Relaxed structures: MgO2

In MgO2, one Mg atom in 16 was replaced by Ti or Co. All runs used one cell of 48 atoms, in which the atoms and the lattice relaxed.

MgO2 (Pa-3), relaxed in HSEsol:
{"group": "Pa-3", "cell": {"a": 4.795}, "sites": [["Mg", "4b", 0, 0, 0.5], ["O", "8c", 0.0872, 0.0872, 0.0872]]}

Ti substituting for Mg in MgO2 (Pa-3), 1 in 16, spin-polarized, relaxed in HSE06:
{"group": "R-3", "cell": {"a": 13.692, "c": 8.408}, "sites": [["Mg", "9e", 0, 0.5, 0], ["Mg", "18f", 0, 0.7498, 0.0002], ["Mg", "18f", 0.0829, 0.1673, 0.6653], ["O", "6c", 0, 0, 0.4131], ["O", "18f", 0.0005, 0.5002, 0.5868], ["O", "18f", 0.0249, 0.6373, 0.1383], ["O", "18f", 0.0257, 0.1376, 0.141], ["O", "18f", 0.0285, 0.2209, 0.4705], ["O", "18f", 0.0543, 0.8562, 0.1974], ["Ti", "3a", 0, 0, 0]]}

Ti substituting for Mg in MgO2 (Pa-3), 1 in 16, spin-polarized, relaxed in PBEsol:
{"group": "R-3", "cell": {"a": 13.708, "c": 8.408}, "sites": [["Mg", "9e", 0, 0.5, 0], ["Mg", "18f", 0.0005, 0.7503, 0.0007], ["Mg", "18f", 0.0818, 0.1672, 0.6655], ["O", "6c", 0, 0, 0.4119], ["O", "18f", 0.0003, 0.4997, 0.5881], ["O", "18f", 0.0209, 0.1299, 0.134], ["O", "18f", 0.0237, 0.6364, 0.1384], ["O", "18f", 0.0279, 0.22, 0.4686], ["O", "18f", 0.0528, 0.8532, 0.1985], ["Ti", "3a", 0, 0, 0]]}

Ti substituting for Mg in MgO2 (Pa-3), 1 in 16, spin-polarized, relaxed in r2SCAN:
{"group": "R-3", "cell": {"a": 13.694, "c": 8.401}, "sites": [["Mg", "9e", 0, 0.5, 0], ["Mg", "18f", 0.0004, 0.7501, 0.0005], ["Mg", "18f", 0.0821, 0.1673, 0.6654], ["O", "6c", 0, 0, 0.4114], ["O", "18f", 0.0003, 0.4998, 0.5886], ["O", "18f", 0.0213, 0.1315, 0.1355], ["O", "18f", 0.0234, 0.6363, 0.1381], ["O", "18f", 0.0283, 0.22, 0.4688], ["O", "18f", 0.0528, 0.8532, 0.1985], ["Ti", "3a", 0, 0, 0]]}

Ti substituting for Mg in MgO2 (Pa-3), 1 in 16, spin-polarized, relaxed in r2SCAN+rVV10:
{"group": "R-3", "cell": {"a": 13.657, "c": 8.378}, "sites": [["Mg", "9e", 0, 0.5, 0], ["Mg", "18f", 0.0005, 0.7501, 0.0004], ["Mg", "18f", 0.0821, 0.1673, 0.6653], ["O", "6c", 0, 0, 0.4112], ["O", "18f", 0.0004, 0.4998, 0.5888], ["O", "18f", 0.0211, 0.1315, 0.1355], ["O", "18f", 0.0233, 0.6362, 0.138], ["O", "18f", 0.0284, 0.2199, 0.4687], ["O", "18f", 0.0527, 0.853, 0.1986], ["Ti", "3a", 0, 0, 0]]}

Ti substituting for Mg in MgO2 (Pa-3), 1 in 16, spin-polarized, relaxed in HSEsol:
{"group": "R-3", "cell": {"a": 13.58, "c": 8.342}, "sites": [["Mg", "9e", 0, 0.5, 0], ["Mg", "18f", 0, 0.7499, 0.0002], ["Mg", "18f", 0.0829, 0.1673, 0.6653], ["O", "6c", 0, 0, 0.4131], ["O", "18f", 0.0005, 0.5002, 0.5869], ["O", "18f", 0.0247, 0.6372, 0.1383], ["O", "18f", 0.0256, 0.137, 0.1407], ["O", "18f", 0.0285, 0.2208, 0.4704], ["O", "18f", 0.0542, 0.856, 0.1974], ["Ti", "3a", 0, 0, 0]]}

Co substituting for Mg in MgO2 (Pa-3), 1 in 16, spin-polarized, relaxed in HSE06:
{"group": "R-3", "cell": {"a": 13.671, "c": 8.377}, "sites": [["Co", "3a", 0, 0, 0], ["Mg", "9e", 0, 0.5, 0], ["Mg", "18f", 0.0001, 0.2499, 0.9997], ["Mg", "18f", 0.083, 0.1667, 0.6666], ["O", "6c", 0, 0, 0.4129], ["O", "18f", 0.0001, 0.5001, 0.5871], ["O", "18f", 0.025, 0.6375, 0.1379], ["O", "18f", 0.0259, 0.1378, 0.1383], ["O", "18f", 0.0288, 0.2208, 0.4708], ["O", "18f", 0.0545, 0.858, 0.1962]]}

Co substituting for Mg in MgO2 (Pa-3), 1 in 16, spin-polarized, relaxed in PBEsol:
{"group": "R-3", "cell": {"a": 13.673, "c": 8.387}, "sites": [["Co", "3a", 0, 0, 0], ["Mg", "9e", 0, 0.5, 0], ["Mg", "18f", 0, 0.7507, 0.0003], ["Mg", "18f", 0.0826, 0.1664, 0.6669], ["O", "6c", 0, 0, 0.4118], ["O", "18f", 0, 0.4999, 0.5883], ["O", "18f", 0.0239, 0.6369, 0.1375], ["O", "18f", 0.025, 0.1343, 0.136], ["O", "18f", 0.0288, 0.2203, 0.47], ["O", "18f", 0.0541, 0.8568, 0.1968]]}

Co substituting for Mg in MgO2 (Pa-3), 1 in 16, spin-polarized, relaxed in r2SCAN:
{"group": "R-3", "cell": {"a": 13.667, "c": 8.377}, "sites": [["Co", "3a", 0, 0, 0], ["Mg", "9e", 0, 0.5, 0], ["Mg", "18f", 0, 0.2497, 0.9997], ["Mg", "18f", 0.0828, 0.1666, 0.6667], ["O", "6c", 0, 0, 0.4112], ["O", "18f", 0.0001, 0.5, 0.5888], ["O", "18f", 0.0238, 0.6368, 0.1374], ["O", "18f", 0.0248, 0.1361, 0.137], ["O", "18f", 0.0292, 0.2202, 0.47], ["O", "18f", 0.0539, 0.8566, 0.1968]]}

Co substituting for Mg in MgO2 (Pa-3), 1 in 16, spin-polarized, relaxed in r2SCAN+rVV10:
{"group": "R-3", "cell": {"a": 13.629, "c": 8.354}, "sites": [["Co", "3a", 0, 0, 0], ["Mg", "9e", 0, 0.5, 0], ["Mg", "18f", 0, 0.2497, 0.9997], ["Mg", "18f", 0.0828, 0.1666, 0.6667], ["O", "6c", 0, 0, 0.411], ["O", "18f", 0.0001, 0.5, 0.589], ["O", "18f", 0.0236, 0.6368, 0.1373], ["O", "18f", 0.0246, 0.136, 0.1369], ["O", "18f", 0.0293, 0.2201, 0.47], ["O", "18f", 0.0539, 0.8565, 0.1969]]}

Co substituting for Mg in MgO2 (Pa-3), 1 in 16, spin-polarized, relaxed in HSEsol:
{"group": "R-3", "cell": {"a": 13.559, "c": 8.31}, "sites": [["Co", "3a", 0, 0, 0], ["Mg", "9e", 0, 0.5, 0], ["Mg", "18f", 0, 0.2498, 0.9997], ["Mg", "18f", 0.083, 0.1666, "2/3"], ["O", "6c", 0, 0, 0.4128], ["O", "18f", 0.0001, 0.5, 0.5872], ["O", "18f", 0.0249, 0.6374, 0.1378], ["O", "18f", 0.0259, 0.1372, 0.1379], ["O", "18f", 0.0288, 0.2208, 0.4707], ["O", "18f", 0.0544, 0.858, 0.1961]]}
